Relaxed structures: Sc3InAlN5

Biaxial strain was applied to Sc3InAlN5 in the (0001) plane. Positive strain is tensile. The atoms and the rest of the lattice relaxed, so that the only stress is the imposed one.

Sc3InAlN5 (R3m), +1.2% biaxial strain in the (0001) plane, relaxed in LDA (Quantum ESPRESSO):
{"group": "R3m", "cell": {"a": 3.158, "c": 37.492}, "sites": [["Al", "3a", 0, 0, 0.4003], ["In", "3a", 0, 0, 0.6009], ["N", "3a", 0, 0, 0.0965], ["N", "3a", 0, 0, 0.3039], ["N", "3a", 0, 0, 0.4977], ["N", "3a", 0, 0, 0.704], ["N", "3a", 0, 0, 0.8979], ["Sc", "3a", 0, 0, 0.0034], ["Sc", "3a", 0, 0, 0.1985], ["Sc", "3a", 0, 0, 0.7969]]}

Sc3InAlN5 (R3m), +2.4% biaxial strain in the (0001) plane, relaxed in LDA (Quantum ESPRESSO):
{"group": "R3m", "cell": {"a": 3.195, "c": 37.264}, "sites": [["Al", "3a", 0, 0, 0.5997], ["In", "3a", 0, 0, 0.3991], ["N", "3a", 0, 0, 0.102], ["N", "3a", 0, 0, 0.2962], ["N", "3a", 0, 0, 0.5023], ["N", "3a", 0, 0, 0.6961], ["N", "3a", 0, 0, 0.9034], ["Sc", "3a", 0, 0, 0.2031], ["Sc", "3a", 0, 0, 0.8014], ["Sc", "3a", 0, 0, 0.9967]]}

Sc3InAlN5 (R3m), +3.6% biaxial strain in the (0001) plane, relaxed in LDA (Quantum ESPRESSO):
{"group": "R3m", "cell": {"a": 3.232, "c": 37.038}, "sites": [["Al", "3a", 0, 0, 0.4002], ["In", "3a", 0, 0, 0.6009], ["N", "3a", 0, 0, 0.0967], ["N", "3a", 0, 0, 0.3039], ["N", "3a", 0, 0, 0.4978], ["N", "3a", 0, 0, 0.7037], ["N", "3a", 0, 0, 0.898], ["Sc", "3a", 0, 0, 0.0033], ["Sc", "3a", 0, 0, 0.1986], ["Sc", "3a", 0, 0, 0.7969]]}

Sc3InAlN5 (R3m), +3.6% biaxial strain in the (0001) plane, other dimensions held, relaxed in LDA (Quantum ESPRESSO) (doubtful):
{"group": "R3m", "cell": {"a": 3.232, "c": 37.736}, "sites": [["Al", "3a", 0, 0, 0.4002], ["In", "3a", 0, 0, 0.6008], ["N", "3a", 0, 0, 0.0968], ["N", "3a", 0, 0, 0.3039], ["N", "3a", 0, 0, 0.4978], ["N", "3a", 0, 0, 0.7037], ["N", "3a", 0, 0, 0.8979], ["Sc", "3a", 0, 0, 0.0032], ["Sc", "3a", 0, 0, 0.1986], ["Sc", "3a", 0, 0, 0.797]]}
